Relaxed structures: MgS

One point defect at a time was put into MgS: Mg vacancy (site 2 of 2); S vacancy (site 1 of 2); S interstitial. The perfect cell has 72 atoms. Its lattice was held, and the atoms relaxed.

MgS (Pmmn), relaxed in r2SCAN+D4:
{"group": "Pmmn", "origin": 2, "cell": {"a": 4.035, "b": 12.424, "c": 5.766}, "sites": [["Mg", "2a", 0.25, 0.25, 0.0751], ["Mg", "4e", 0.25, 0.5988, 0.4294], ["S", "2b", 0.25, 0.75, 0.1625], ["S", "4e", 0.25, 0.0939, 0.3292]]}

A neutral Mg vacancy (site 2 of 2) in MgS (Pmmn), 72-atom cell, spin-polarized, relaxed in r2SCAN:
71
Lattice="0 0 11.6478 12.13 0 0 0 12.425 0" pbc="T T T"
Mg 2.022 6.119 0.36
Mg 6.065 6.202 0.439
Mg 10.108 6.202 0.439
S 6.069 0.03 0.918
S 10.104 0.03 0.918
S 2.022 0.07 0.956
S 6.066 4.289 1.946
S 10.108 4.289 1.946
S 6.067 8.144 1.912
S 10.106 8.144 1.912
S 2.022 4.293 1.972
S 2.022 7.867 2.059
Mg 6.085 10.558 2.428
Mg 10.089 10.558 2.428
Mg 6.058 1.882 2.501
Mg 10.116 1.882 2.501
Mg 2.022 1.837 2.573
Mg 8.087 4.336 3.341
Mg 8.087 8.084 3.309
Mg 4.059 4.365 3.353
Mg 12.114 4.365 3.353
Mg 4.067 8.134 3.35
Mg 12.106 8.134 3.35
S 8.087 1.929 3.886
S 4.059 1.968 3.93
S 12.114 1.968 3.93
S 4.153 10.499 3.922
S 8.087 10.487 3.869
S 12.02 10.499 3.922
S 4.054 6.242 4.903
S 8.087 6.225 4.883
S 12.119 6.242 4.903
Mg 0.007 0.019 5.381
Mg 4.037 0.019 5.381
Mg 8.087 12.418 5.366
Mg 2.022 6.225 6.269
Mg 6.074 6.225 6.275
Mg 10.099 6.225 6.275
S 2.022 12.419 6.761
S 6.069 12.413 6.753
S 10.104 12.413 6.753
S 2.022 4.276 7.738
S 6.072 4.272 7.734
S 10.101 4.272 7.734
S 2.022 8.145 7.769
S 6.071 8.147 7.77
S 10.102 8.147 7.77
Mg 2.022 1.871 8.314
Mg 6.066 1.869 8.302
Mg 10.107 1.869 8.302
Mg 2.022 10.551 8.327
Mg 6.065 10.552 8.327
Mg 10.109 10.552 8.327
Mg 4.051 4.32 9.12
Mg 8.087 4.335 9.137
Mg 12.123 4.32 9.12
Mg 4.046 8.094 9.154
Mg 8.087 8.093 9.17
Mg 12.128 8.094 9.154
S 4.047 1.922 9.698
S 8.087 1.934 9.691
S 12.127 1.922 9.698
S -0.001 10.497 9.717
S 4.044 10.497 9.717
S 8.087 10.499 9.722
S 4.058 6.191 10.682
S 8.087 6.201 10.706
S 12.116 6.191 10.682
Mg 8.087 0.021 11.189
Mg 0.03 12.421 11.229
Mg 4.013 12.421 11.229

A neutral Mg vacancy (site 2 of 2) in MgS (Pmmn), 72-atom cell, spin-polarized, relaxed in PBEsol:
71
Lattice="0 0 11.7022 12.0888 0 0 0 12.3922 0" pbc="T T T"
Mg 2.015 6.086 0.365
Mg 6.044 6.179 0.463
Mg 10.074 6.179 0.463
S 6.049 0.049 0.897
S 10.07 0.049 0.897
S 2.015 0.094 0.946
S 6.049 8.118 1.933
S 10.069 8.118 1.933
S 2.015 4.302 2.026
S 6.045 4.286 1.986
S 10.074 4.286 1.986
S 2.015 7.765 2.111
Mg 6.058 10.542 2.405
Mg 10.06 10.542 2.405
Mg 6.034 1.872 2.509
Mg 10.084 1.872 2.509
Mg 2.015 1.827 2.598
Mg 8.059 8.06 3.336
Mg 8.059 4.334 3.385
Mg 4.052 4.372 3.404
Mg 12.067 4.372 3.404
Mg 4.057 8.113 3.38
Mg 12.061 8.113 3.38
S 8.059 10.473 3.85
S 8.059 1.92 3.897
S 4.103 10.498 3.854
S 12.016 10.498 3.854
S 4.048 1.967 3.952
S 12.07 1.967 3.952
S 8.059 6.218 4.93
S 4.046 6.243 4.958
S 12.073 6.243 4.958
Mg 0.008 12.385 5.375
Mg 4.022 12.385 5.375
Mg 8.059 12.377 5.372
Mg 2.015 6.218 6.317
Mg 6.058 6.216 6.329
Mg 10.061 6.216 6.329
S 2.015 12.37 6.764
S 6.046 12.363 6.757
S 10.073 12.363 6.757
S 2.015 4.269 7.781
S 6.053 4.262 7.777
S 10.065 4.262 7.777
S 2.015 8.118 7.835
S 6.054 8.117 7.842
S 10.065 8.117 7.842
Mg 6.043 1.85 8.307
Mg 10.076 1.85 8.307
Mg 2.015 1.855 8.316
Mg 2.015 10.53 8.36
Mg 6.045 10.53 8.36
Mg 10.074 10.53 8.36
Mg 4.038 4.312 9.165
Mg 8.059 4.325 9.188
Mg 12.081 4.312 9.165
Mg 4.032 8.067 9.224
Mg 8.059 8.065 9.249
Mg 12.087 8.067 9.224
S -0.001 1.907 9.709
S 4.031 1.907 9.709
S 8.059 1.916 9.695
S -0.001 10.476 9.757
S 4.03 10.476 9.757
S 8.059 10.479 9.761
S 4.049 6.163 10.749
S 12.07 6.163 10.749
S 8.059 6.17 10.781
Mg 8.059 0.033 11.222
Mg 0.031 0.008 11.264
Mg 3.998 0.008 11.264

A neutral Mg vacancy (site 2 of 2) in MgS (Pmmn), 72-atom cell, spin-polarized, relaxed in r2SCAN+D4:
71
Lattice="0 0 11.5321 12.1064 0 0 0 12.4243 0" pbc="T T T"
Mg 2.018 6.135 0.359
Mg 6.055 6.206 0.421
Mg 10.087 6.206 0.421
S 6.059 0.031 0.923
S 10.083 0.031 0.923
S 2.018 0.013 1.008
S 2.018 4.263 1.907
S 6.055 4.28 1.9
S 10.086 4.28 1.9
S 6.058 8.155 1.877
S 10.084 8.155 1.877
S 2.018 7.942 1.979
Mg 6.083 10.555 2.413
Mg 10.059 10.555 2.413
Mg 6.046 1.887 2.488
Mg 10.096 1.887 2.488
Mg 2.018 1.838 2.556
Mg 8.071 4.334 3.295
Mg 4.043 4.366 3.293
Mg 12.099 4.366 3.293
Mg 4.041 8.144 3.287
Mg 8.071 8.082 3.275
Mg 12.101 8.144 3.287
S 8.071 1.94 3.87
S 4.051 1.985 3.913
S 12.091 1.985 3.913
S 4.141 10.503 3.894
S 8.071 10.475 3.864
S 12.001 10.503 3.894
S 4.04 6.247 4.827
S 8.071 6.217 4.828
S 12.102 6.247 4.827
Mg 0.009 0.031 5.34
Mg 4.027 0.031 5.34
Mg 8.071 12.422 5.329
Mg 2.018 6.218 6.192
Mg 6.053 6.218 6.197
Mg 10.089 6.218 6.197
S 2.018 12.419 6.71
S 6.054 12.411 6.702
S 10.088 12.411 6.702
S 2.018 4.26 7.643
S 6.053 4.258 7.638
S 10.089 4.258 7.638
S 2.018 8.152 7.664
S 6.056 8.156 7.664
S 10.086 8.156 7.664
Mg 6.047 1.867 8.241
Mg 10.095 1.867 8.241
Mg 2.018 1.869 8.253
Mg 2.018 10.544 8.256
Mg 6.051 10.547 8.257
Mg 10.091 10.547 8.257
Mg 4.039 4.314 9.03
Mg 8.071 4.332 9.03
Mg 12.103 4.314 9.03
Mg -0.001 8.093 9.051
Mg 4.036 8.093 9.051
Mg 8.071 8.093 9.057
S 0.001 1.926 9.642
S 4.034 1.926 9.642
S 8.071 1.944 9.616
S 0 10.482 9.644
S 4.035 10.482 9.644
S 8.071 10.484 9.648
S 4.049 6.193 10.565
S 8.071 6.203 10.58
S 12.093 6.193 10.565
Mg 8.071 0.02 11.087
Mg 0.039 12.406 11.146
Mg 3.996 12.406 11.146

A neutral S vacancy (site 1 of 2) in MgS (Pmmn), 72-atom cell, relaxed in r2SCAN:
{"group": "Pmm2", "cell": {"a": 12.13, "b": 12.425, "c": 11.648}, "sites": [["Mg", "1b", 0, 0.5, 0.0381], ["Mg", "1b", 0, 0.5, 0.5388], ["Mg", "1c", 0.5, 0, 0.464], ["Mg", "1c", 0.5, 0, 0.9622], ["Mg", "2e", 0.1522, 0, 0.9732], ["Mg", "2e", 0.1653, 0, 0.459], ["Mg", "2f", 0.3308, 0.5, 0.5394], ["Mg", "2f", 0.3342, 0.5, 0.0396], ["Mg", "2g", 0, 0.1408, 0.197], ["Mg", "2g", 0, 0.1504, 0.7156], ["Mg", "2h", 0.5, 0.3485, 0.7855], ["Mg", "2h", 0.5, 0.3489, 0.2889], ["Mg", "4i", 0.1641, 0.3468, 0.2838], ["Mg", "4i", 0.1656, 0.348, 0.789], ["Mg", "4i", 0.3311, 0.1496, 0.7176], ["Mg", "4i", 0.3339, 0.1504, 0.2126], ["S", "1a", 0, 0, 0.5805], ["S", "1d", 0.5, 0.5, 0.4234], ["S", "1d", 0.5, 0.5, 0.9193], ["S", "2e", 0.3303, 0, 0.0782], ["S", "2e", 0.331, 0, 0.5809], ["S", "2f", 0.1652, 0.5, 0.4173], ["S", "2f", 0.1673, 0.5, 0.9209], ["S", "2g", 0, 0.3406, 0.1604], ["S", "2g", 0, 0.3442, 0.6674], ["S", "2h", 0.5, 0.1542, 0.3337], ["S", "2h", 0.5, 0.155, 0.834], ["S", "4i", 0.1629, 0.1515, 0.3254], ["S", "4i", 0.1642, 0.1539, 0.8393], ["S", "4i", 0.3315, 0.3434, 0.6677], ["S", "4i", 0.3338, 0.3448, 0.1681]]}

A neutral S vacancy (site 1 of 2) in MgS (Pmmn), 72-atom cell, relaxed in PBEsol:
{"group": "Pmm2", "cell": {"a": 12.089, "b": 12.392, "c": 11.702}, "sites": [["Mg", "1b", 0, 0.5, 0.0396], ["Mg", "1b", 0, 0.5, 0.5403], ["Mg", "1c", 0.5, 0, 0.4628], ["Mg", "1c", 0.5, 0, 0.9606], ["Mg", "2e", 0.1508, 0, 0.9724], ["Mg", "2e", 0.1652, 0, 0.4571], ["Mg", "2f", 0.3304, 0.5, 0.541], ["Mg", "2f", 0.3343, 0.5, 0.0413], ["Mg", "2g", 0, 0.14, 0.1945], ["Mg", "2g", 0, 0.1498, 0.7146], ["Mg", "2h", 0.5, 0.3491, 0.7868], ["Mg", "2h", 0.5, 0.3494, 0.2908], ["Mg", "4i", 0.1639, 0.3471, 0.285], ["Mg", "4i", 0.1655, 0.3485, 0.7906], ["Mg", "4i", 0.3308, 0.1489, 0.7164], ["Mg", "4i", 0.3339, 0.1498, 0.2108], ["S", "1a", 0, 0, 0.5788], ["S", "1d", 0.5, 0.5, 0.4257], ["S", "1d", 0.5, 0.5, 0.921], ["S", "2e", 0.3299, 0, 0.0759], ["S", "2e", 0.3307, 0, 0.5791], ["S", "2f", 0.165, 0.5, 0.4187], ["S", "2f", 0.1675, 0.5, 0.9229], ["S", "2g", 0, 0.3407, 0.1614], ["S", "2g", 0, 0.3447, 0.6691], ["S", "2h", 0.5, 0.1535, 0.3319], ["S", "2h", 0.5, 0.1544, 0.8321], ["S", "4i", 0.1625, 0.1506, 0.3229], ["S", "4i", 0.164, 0.1533, 0.8384], ["S", "4i", 0.3313, 0.3439, 0.6694], ["S", "4i", 0.334, 0.3454, 0.17]]}

A neutral S vacancy (site 1 of 2) in MgS (Pmmn), 72-atom cell, relaxed in r2SCAN+D4:
{"group": "Pmm2", "cell": {"a": 12.106, "b": 12.424, "c": 11.532}, "sites": [["Mg", "1b", 0, 0.5, 0.0372], ["Mg", "1b", 0, 0.5, 0.5379], ["Mg", "1c", 0.5, 0, 0.4654], ["Mg", "1c", 0.5, 0, 0.9632], ["Mg", "2e", 0.1514, 0, 0.9749], ["Mg", "2e", 0.1653, 0, 0.4598], ["Mg", "2f", 0.3305, 0.5, 0.5385], ["Mg", "2f", 0.3343, 0.5, 0.0387], ["Mg", "2g", 0, 0.1404, 0.1966], ["Mg", "2g", 0, 0.1506, 0.7166], ["Mg", "2h", 0.5, 0.3483, 0.7843], ["Mg", "2h", 0.5, 0.3487, 0.2883], ["Mg", "4i", 0.1639, 0.3464, 0.2828], ["Mg", "4i", 0.1655, 0.3477, 0.7883], ["Mg", "4i", 0.3309, 0.1496, 0.719], ["Mg", "4i", 0.334, 0.1506, 0.2133], ["S", "1a", 0, 0, 0.5817], ["S", "1d", 0.5, 0.5, 0.4227], ["S", "1d", 0.5, 0.5, 0.9179], ["S", "2e", 0.3301, 0, 0.079], ["S", "2e", 0.3309, 0, 0.5823], ["S", "2f", 0.165, 0.5, 0.4159], ["S", "2f", 0.1674, 0.5, 0.9199], ["S", "2g", 0, 0.3396, 0.1582], ["S", "2g", 0, 0.3434, 0.6656], ["S", "2h", 0.5, 0.1549, 0.3356], ["S", "2h", 0.5, 0.1559, 0.836], ["S", "4i", 0.1626, 0.1519, 0.3264], ["S", "4i", 0.164, 0.1547, 0.8417], ["S", "4i", 0.3313, 0.3425, 0.6658], ["S", "4i", 0.3339, 0.3441, 0.1664]]}

A neutral S interstitial in MgS (Pmmn), 72-atom cell, relaxed in r2SCAN:
73
Lattice="0 0 11.6478 12.13 0 0 0 12.425 0" pbc="T T T"
Mg 10.108 5.866 0.356
Mg 2.022 6.103 0.443
Mg 6.065 6.103 0.443
S 10.108 9.036 0.479
S 2.019 0.122 0.893
S 6.068 0.122 0.893
S 10.108 0.319 0.856
S 2.028 8.146 1.797
S 6.058 8.146 1.797
S 10.108 4.238 2.126
S 2.02 4.312 2.078
S 6.067 4.312 2.078
S 10.108 7.643 2.059
Mg 10.108 10.738 2.203
Mg 2.008 10.57 2.312
Mg 6.078 10.57 2.312
Mg 2.024 1.898 2.564
Mg 6.063 1.898 2.564
Mg 10.108 1.893 2.665
Mg 4.043 8.111 3.204
Mg 0.104 8.094 3.291
Mg 7.983 8.094 3.291
Mg 0.013 4.345 3.485
Mg 8.074 4.345 3.485
Mg 4.043 4.366 3.47
S 4.043 10.519 3.702
S 8.137 10.501 3.669
S 12.08 10.501 3.669
S 0.033 1.923 4.005
S 4.043 1.943 3.959
S 8.053 1.923 4.005
S 0.012 6.317 4.935
S 8.075 6.317 4.935
S 4.043 6.357 4.898
Mg 0.01 12.307 5.329
Mg 4.043 12.345 5.311
Mg 8.077 12.307 5.329
Mg 2.036 6.317 6.312
Mg 6.05 6.317 6.312
Mg 10.108 6.341 6.312
S 2.036 12.299 6.693
S 6.051 12.299 6.693
S 10.108 12.341 6.68
S 2.052 4.259 7.607
S 6.035 4.259 7.607
S 10.108 4.292 7.619
S 10.108 8.146 7.934
S 1.978 8.102 7.958
S 6.109 8.102 7.958
Mg 2.027 1.842 8.147
Mg 6.06 1.842 8.147
Mg 10.108 1.873 8.15
Mg 10.108 10.568 8.34
Mg 2.042 10.523 8.362
Mg 6.044 10.523 8.362
Mg 0.025 4.334 8.983
Mg 4.043 4.304 9.044
Mg 8.062 4.334 8.983
Mg 4.043 8.064 9.282
Mg 8.148 8.149 9.422
Mg 12.069 8.149 9.422
S 0.008 1.944 9.525
S 4.043 1.896 9.549
S 8.079 1.944 9.525
S 0.013 10.607 9.706
S 8.073 10.607 9.706
S 4.043 10.487 9.789
S 0.016 6.056 10.703
S 4.043 6.083 10.716
S 8.071 6.056 10.703
Mg 0.002 0.141 11.149
Mg 8.085 0.141 11.149
Mg 4.043 0.078 11.161

A neutral S interstitial in MgS (Pmmn), 72-atom cell, relaxed in PBEsol:
73
Lattice="0 0 11.7022 12.0888 0 0 0 12.3922 0" pbc="T T T"
S 10.074 8.961 0.337
Mg 10.074 5.691 0.383
Mg 2.018 6.013 0.472
Mg 6.041 6.013 0.472
S 10.074 0.401 0.836
S 2.017 0.21 0.869
S 6.042 0.21 0.869
S 2.029 8.126 1.724
S 6.03 8.126 1.724
S 10.074 7.597 1.951
Mg 10.074 10.708 2.061
S 2.017 4.336 2.224
S 6.042 4.336 2.224
Mg 2.004 10.567 2.212
Mg 6.055 10.567 2.212
S 10.074 4.251 2.299
Mg 2.026 1.906 2.627
Mg 6.033 1.906 2.627
Mg 10.074 1.877 2.743
Mg 0.105 8.067 3.221
Mg 4.03 8.095 3.162
Mg 7.954 8.067 3.221
Mg 0.023 4.348 3.646
Mg 8.036 4.348 3.646
Mg 4.03 4.386 3.63
S 4.03 10.514 3.609
S 8.122 10.482 3.551
S 12.026 10.482 3.551
S 4.03 1.937 4.046
S 0.044 1.9 4.081
S 8.016 1.9 4.081
S 0.01 6.404 4.984
S 4.03 6.448 4.968
S 8.049 6.404 4.984
Mg 0.01 12.195 5.312
Mg 8.049 12.195 5.312
Mg 4.03 12.251 5.315
Mg 2.022 6.39 6.389
Mg 6.037 6.39 6.389
Mg 10.074 6.414 6.376
S 2.022 12.17 6.696
S 6.037 12.17 6.696
S 10.074 12.235 6.671
S 2.047 4.249 7.558
S 6.013 4.249 7.558
S 10.074 4.295 7.576
Mg 2.012 1.812 8.069
Mg 6.048 1.812 8.069
Mg 10.074 1.857 8.074
S 10.074 8.11 8.107
S 1.932 8.036 8.171
S 6.127 8.036 8.171
Mg 10.074 10.543 8.418
Mg 2.03 10.471 8.453
Mg 6.03 10.471 8.453
Mg 0.029 4.341 8.952
Mg 4.03 4.283 9.014
Mg 8.03 4.341 8.952
Mg 4.03 8.014 9.444
S 0.004 1.94 9.458
S 4.03 1.864 9.467
S 8.056 1.94 9.458
Mg 8.177 8.138 9.679
Mg 11.972 8.138 9.679
S 0.007 10.617 9.802
S 8.052 10.617 9.802
S 4.03 10.46 9.884
S 0.012 5.941 10.791
S 8.047 5.941 10.791
S 4.03 5.964 10.792
Mg 4.03 0.138 11.174
Mg 0.004 0.229 11.173
Mg 8.055 0.229 11.173

A neutral S interstitial in MgS (Pmmn), 72-atom cell, relaxed in r2SCAN+D4:
73
Lattice="0 0 11.5321 12.1064 0 0 0 12.4243 0" pbc="T T T"
Mg 10.089 5.732 0.356
Mg 2.015 6.038 0.435
Mg 6.056 6.038 0.435
S 10.089 8.99 0.368
S 2.016 0.195 0.888
S 6.055 0.195 0.888
S 10.089 0.369 0.856
S 2.023 8.156 1.673
S 6.048 8.156 1.673
S 10.089 7.609 1.955
S 2.015 4.325 2.14
S 6.056 4.325 2.14
Mg 10.089 10.723 2.088
S 10.089 4.227 2.208
Mg 2.004 10.58 2.209
Mg 6.067 10.58 2.209
Mg 2.026 1.915 2.607
Mg 6.045 1.915 2.607
Mg 10.089 1.879 2.723
Mg 4.035 8.121 3.089
Mg 0.11 8.09 3.179
Mg 7.961 8.09 3.179
Mg 4.035 4.385 3.531
Mg 0.018 4.345 3.556
Mg 8.053 4.345 3.556
S 4.035 10.52 3.595
S 8.126 10.49 3.556
S 12.051 10.49 3.556
S 4.035 1.956 4.01
S 0.041 1.918 4.053
S 8.029 1.918 4.053
S 0.014 6.393 4.891
S 4.035 6.446 4.854
S 8.057 6.393 4.891
Mg 0.014 12.239 5.267
Mg 8.057 12.239 5.267
Mg 4.035 12.292 5.253
Mg 2.032 6.39 6.266
Mg 6.039 6.39 6.266
Mg 10.089 6.417 6.258
S 2.033 12.225 6.625
S 6.038 12.225 6.625
S 10.089 12.287 6.601
S 2.05 4.251 7.427
S 6.02 4.251 7.427
S 10.089 4.293 7.439
S 10.089 8.154 7.935
Mg 2.018 1.833 7.986
Mg 6.053 1.833 7.986
Mg 10.089 1.875 7.988
S 1.953 8.084 7.991
S 6.118 8.084 7.991
Mg 2.043 10.503 8.341
Mg 6.028 10.503 8.341
Mg 10.089 10.571 8.304
Mg 0.027 4.342 8.806
Mg 8.044 4.342 8.806
Mg 4.035 4.289 8.873
Mg 4.035 8.05 9.281
S 4.035 1.89 9.381
S 0.004 1.963 9.365
S 8.067 1.963 9.365
Mg 8.169 8.168 9.477
Mg 12.008 8.168 9.477
S 0.015 10.64 9.667
S 8.056 10.64 9.667
S 4.035 10.479 9.777
S 0.008 5.98 10.597
S 4.035 5.997 10.608
S 8.063 5.98 10.597
Mg 4.035 0.133 11.045
Mg 0.003 0.218 11.034
Mg 8.068 0.218 11.034
